Crystal record: Ti5GaAl4 (P4/mmm)

Ti5GaAl4 was built from Ti5ZnAl4 (P4/mmm) by replacing Zn by Ga.

Method
Structure relaxed by r2SCAN in our DFT code. Relaxed separately: PBEsol (our DFT code).

Computing times, on virtual CPUs of a shared AMD EPYC server
Method | k-points | One run
r2SCAN (our DFT code) | 10×10×2 | 47 s on 1 CPU
PBEsol (our DFT code) | 10×10×2 | 28 s on 1 CPU
r2SCAN+rVV10 (VASP) | 10×10×2 | not given
HSE06 (our DFT code) | 10×10×2 | 44 s on 4 CPUs
One run is the wall time to compute the 10-atom cell from scratch, at fixed geometry with those k-points, plus any analysis of its bands, orbitals and charges, which differs between methods.

The resistivity is only the part that phonons cause in a perfect, ordered crystal, by the Boltzmann equation with harmonic phonons and no thermal expansion. In tests, half of 74 compounds measured 1.1 to 2 times r2SCAN's value, or 1.2 to 2.1 times PBEsol's, in part from their defects. A quarter measured more, carbides often several times as much, and a few about a third less than was computed. The mean over directions is the inverse of the mean conductivity, and is near a polycrystal's value.

Structure
The crystal is tetragonal (P4/mmm). Its primitive cell in extended XYZ format, in Å:
10
Lattice="2.806 0 0 0 2.806 0 0 0 20.2465" pbc="T T T"
Al 1.403 1.403 2.038
Al 1.403 1.403 18.209
Al 1.403 1.403 6.116
Al 1.403 1.403 14.131
Ti 0 0 0
Ti 0 0 4.074
Ti 0 0 16.172
Ti 0 0 8.155
Ti 0 0 12.091
Ga 1.403 1.403 10.123

Properties
Property | Method and value
Formation energy (eV/atom) | r2SCAN gives −0.473, PBEsol gives −0.438
Volume per atom (Å³) | r2SCAN gives 15.94, PBEsol gives 15.65
Resistivity from phonons at 300 K (mean over directions), in μΩ cm | r2SCAN gives 17.4, PBEsol gives 19.7
Bulk modulus (GPa) | PBEsol gives 122

It has no band gap in r2SCAN, and the states at the Fermi level are mainly Ti d. It has none in HSE06 either.

Stability
At 0 K, r2SCAN finds no imaginary vibration in a supercell of 500 atoms.